Relaxed structures: Pb2Sn4S4TeSe

In Pb2Sn4S4TeSe, a fraction x of the Pb atoms was replaced by Ge. Every composition used one cell of 24 atoms with 4 of these sites, and the atoms and the lattice relaxed.

Pb2Sn4S4TeSe (Cm), relaxed in r2SCAN (VASP):
{"group": "Cm", "cell": {"a": 6.331, "b": 18.189, "c": 12.421, "beta": 90.09}, "sites": [["Pb", "2a", 0.2327, 0, 0.4945], ["Pb", "2a", 0.2477, 0, 0.008], ["Pb", "2a", 0.2591, 0.5, 0.2459], ["Pb", "2a", 0.2643, 0.5, 0.7588], ["S", "4b", 0.183, 0.1619, 0.5198], ["S", "4b", 0.1844, 0.162, 0.022], ["S", "4b", 0.3138, 0.3382, 0.7732], ["S", "4b", 0.3187, 0.3376, 0.2685], ["Se", "2a", 0.2504, 0, 0.2535], ["Se", "2a", 0.2504, 0.5, 0.0054], ["Sn", "4b", 0.2156, 0.1689, 0.7317], ["Sn", "4b", 0.2212, 0.1632, 0.2329], ["Sn", "4b", 0.2812, 0.331, 0.4796], ["Sn", "4b", 0.2817, 0.3371, 0.9849], ["Te", "2a", 0.2301, 0.5, 0.5051], ["Te", "2a", 0.2661, 0, 0.7556]]}

Pb2Sn4S4TeSe (Cm), relaxed in PBEsol (VASP):
{"group": "Cm", "cell": {"a": 6.122, "b": 17.746, "c": 12.125, "beta": 90.06}, "sites": [["Pb", "2a", 0.2402, 0, 0.5064], ["Pb", "2a", 0.2498, 0, 0.992], ["Pb", "2a", 0.251, 0.5, 0.7532], ["Pb", "2a", 0.2586, 0.5, 0.239], ["S", "4b", 0.2075, 0.1668, 0.4868], ["S", "4b", 0.2078, 0.1685, 0.9847], ["S", "4b", 0.2911, 0.333, 0.233], ["S", "4b", 0.2939, 0.3315, 0.7373], ["Se", "2a", 0.2498, 0.5, 0.9931], ["Se", "2a", 0.2515, 0, 0.7463], ["Sn", "4b", 0.2222, 0.1732, 0.2628], ["Sn", "4b", 0.2263, 0.169, 0.7619], ["Sn", "4b", 0.2752, 0.331, 0.0097], ["Sn", "4b", 0.2762, 0.3267, 0.5142], ["Te", "2a", 0.2386, 0.5, 0.4928], ["Te", "2a", 0.26, 0, 0.2449]]}

Pb3GeSn8S8Te2Se2 (Cm), relaxed in PBEsol (VASP):
{"group": "Cm", "cell": {"a": 6.013, "b": 17.631, "c": 11.959, "beta": 90.44}, "sites": [["Ge", "2a", 0.2668, 0.5, 0.4922], ["Pb", "2a", 0.2427, 0, 0.7623], ["Pb", "2a", 0.25, 0, 0.2491], ["Pb", "2a", 0.2507, 0.5, 0.0074], ["S", "4b", 0.2137, 0.1671, 0.7643], ["S", "4b", 0.2138, 0.1691, 0.2632], ["S", "4b", 0.2833, 0.3439, 0.5067], ["S", "4b", 0.284, 0.3316, 0.0131], ["Se", "2a", 0.2533, 0.5, 0.2687], ["Se", "2a", 0.2542, 0, 0.0083], ["Sn", "4b", 0.2218, 0.1724, 0.4887], ["Sn", "4b", 0.2282, 0.1703, 0.991], ["Sn", "4b", 0.2675, 0.331, 0.2426], ["Sn", "4b", 0.2714, 0.3279, 0.7343], ["Te", "2a", 0.2423, 0.5, 0.7484], ["Te", "2a", 0.2727, 0, 0.5073]]}

PbGeSn4S4TeSe (Cm), unstable to distortion according to a learned potential, relaxed in PBEsol (VASP):
{"group": "Cm", "cell": {"a": 5.968, "b": 17.518, "c": 11.879, "beta": 90.69}, "sites": [["Ge", "2a", 0.272, 0.5, 0.7528], ["Ge", "2a", 0.2844, 0.5, 0.2411], ["Pb", "2a", 0.2483, 0, 0.4944], ["Pb", "2a", 0.2638, 0, 0.0091], ["S", "4b", 0.2146, 0.1671, 0.5127], ["S", "4b", 0.2171, 0.1691, 0.0143], ["S", "4b", 0.2761, 0.3393, 0.2578], ["S", "4b", 0.2792, 0.3436, 0.7611], ["Se", "2a", 0.2232, 0, 0.255], ["Se", "2a", 0.2592, 0.5, 0.019], ["Sn", "4b", 0.2219, 0.1734, 0.74], ["Sn", "4b", 0.2256, 0.1705, 0.2402], ["Sn", "4b", 0.2648, 0.3277, 0.4868], ["Sn", "4b", 0.2672, 0.333, 0.9904], ["Te", "2a", 0.2482, 0.5, 0.5173], ["Te", "2a", 0.2678, 0, 0.7565]]}

PbGe3Sn8S8Te2Se2 (Cm), unstable to distortion according to a learned potential, relaxed in PBEsol (VASP):
{"group": "Cm", "cell": {"a": 5.825, "b": 17.373, "c": 11.671, "beta": 90.06}, "sites": [["Ge", "2a", 0.2305, 0, 0.9965], ["Ge", "2a", 0.2386, 0, 0.5053], ["Ge", "2a", 0.2588, 0.5, 0.2392], ["Pb", "2a", 0.2455, 0.5, 0.7528], ["S", "4b", 0.2337, 0.156, 0.4923], ["S", "4b", 0.235, 0.1581, 0.9917], ["S", "4b", 0.2661, 0.3311, 0.7399], ["S", "4b", 0.2694, 0.3444, 0.2397], ["Se", "2a", 0.246, 0, 0.7337], ["Se", "2a", 0.26, 0.5, 0.0019], ["Sn", "4b", 0.2362, 0.172, 0.2598], ["Sn", "4b", 0.2428, 0.1676, 0.7583], ["Sn", "4b", 0.2629, 0.3266, 0.508], ["Sn", "4b", 0.2638, 0.3324, 0.0096], ["Te", "2a", 0.2402, 0.5, 0.4822], ["Te", "2a", 0.2608, 0, 0.2383]]}

Ge2Sn4S4TeSe (Cm), unstable to distortion according to a learned potential, relaxed in PBEsol (VASP):
{"group": "Cm", "cell": {"a": 5.749, "b": 17.251, "c": 11.509, "beta": 90.09}, "sites": [["Ge", "2a", 0.2385, 0, 0.753], ["Ge", "2a", 0.2462, 0, 0.2419], ["Ge", "2a", 0.2543, 0.5, 0.9917], ["Ge", "2a", 0.2569, 0.5, 0.5048], ["S", "4b", 0.2426, 0.1551, 0.2416], ["S", "4b", 0.245, 0.1576, 0.7438], ["S", "4b", 0.2549, 0.3427, 0.992], ["S", "4b", 0.2601, 0.3449, 0.4939], ["Se", "2a", 0.2477, 0, 0.9889], ["Se", "2a", 0.2552, 0.5, 0.7399], ["Sn", "4b", 0.2434, 0.1725, 0.5083], ["Sn", "4b", 0.2466, 0.1667, 0.0055], ["Sn", "4b", 0.2494, 0.333, 0.7567], ["Sn", "4b", 0.2569, 0.3275, 0.2573], ["Te", "2a", 0.2459, 0.5, 0.2395], ["Te", "2a", 0.2574, 0, 0.4906]]}
